Crystal record: Mn2IrO4 (Imma)

This crystal was modelled from Ca2IrO4 (Cmmm) by replacing Ca by Mn, then rearranging the Mn and Ir atoms into a pattern of space group Imma.

We optimised the atoms and lattice with plane-wave r2SCAN in our DFT code, keeping the symmetry. We then ran the hybrid HSE06 (our DFT code) on the result.

Computing times, on virtual CPUs of a shared AMD EPYC server
Method | k-points | One run
r2SCAN (our DFT code) | 7×7×7 | 2 min on 2 CPUs
r2SCAN (VASP) | 7×7×7 | not given
v2-sregTM (VASP) | 7×7×7 | not given
r2SCAN (our DFT code, second run) | 7×7×7 | 1.9 min on 1 CPU
HSE06 (our DFT code) | 7×7×7 | 2 min on 16 CPUs
One run is the wall time to compute the 14-atom cell from scratch, at fixed geometry with those k-points, plus any analysis of its bands, orbitals and charges, which differs between methods.

The cell's proportions changed by 24% as it relaxed. A machine-learned potential finds that this structure, once disturbed, distorts and gains at least 71 meV per atom. Under r2SCAN, the cell relaxed in another spin state than its last run found. The relaxed state has a net moment of 15.4 μB per cell, against 16.3, and lies 0.036 eV per cell higher. The last r2SCAN run on this cell left a force of 0.51 eV/Å and a stress of 4.1 GPa, so it isn't at rest in the electronic state that this run found. That state may be a false one, with values that are far off. r2SCAN tends to overstate a metal's moments. The formation energy's elemental references include antiferromagnetic fcc Mn. HSE06 tends to make a metal's bands too wide and its moments too large, so a GGA is often nearer to measurement. The density of states is a broadened average over interpolated bands, and can be 20% or more from the value at the Fermi level itself. Bulk Mn2IrO4 (Imma order with 62% unlike pairs) was computed with parallel spins. At its relaxed geometry under PBEsol, the lower of two antiparallel starts ends about 45 meV per magnetic atom lower, so the moment, gap and stability given are not the ground state's.

Property | Method and value
Formation energy (eV/atom) | r2SCAN gives −1.258
Spin moment per atom (μB) | r2SCAN gives 1.16, HSE06 gives 1.14
Volume per atom (Å³) | r2SCAN gives 11.50
Density of states within 0.4 eV of E_F (states/eV per atom) | r2SCAN gives 0.41, HSE06 gives 0.16

It has no band gap in r2SCAN, and the states at the Fermi level are mainly Mn d, Ir d and O p. It has none in HSE06 either. BLYP in the program VASP disagrees on the density of states within 0.4 eV of E_F, giving 0.67 states/eV per atom. Local-orbital LDA in the program SIESTA disagrees on the density of states within 0.4 eV of E_F, giving 0.63 states/eV per atom. PBEsol+DMFT in the program w2dynamics has no result, as it moved more charge than its fixed density allows.

At 0 K, PBEsol in our DFT code finds it unstable in this magnetic order. In r2SCAN another ordering, of space group Cmmm, lies 183 meV/atom lower.

The crystal is orthorhombic (Imma). Its primitive cell in POSCAR format:
Mn2IrO4
1.0
-3.381 4.0982 -2.9045
3.381 -4.0982 -2.9045
-3.381 -4.0982 -2.9045
O Mn Ir
8 4 2
Direct
0 0.3098 0.6902
0.5 0.8117 0.6883
0 0.6883 0.3117
0.5 0.1902 0.3098
0.5189 0.25 0.7311
0.0189 0.75 0.7311
0.9811 0.25 0.2689
0.4811 0.75 0.2689
0.25 0.25 0.5
0.75 0.25 0
0.75 0.25 0.5
0.25 0.75 0.5
0.75 0.75 0.5
0.25 0.75 0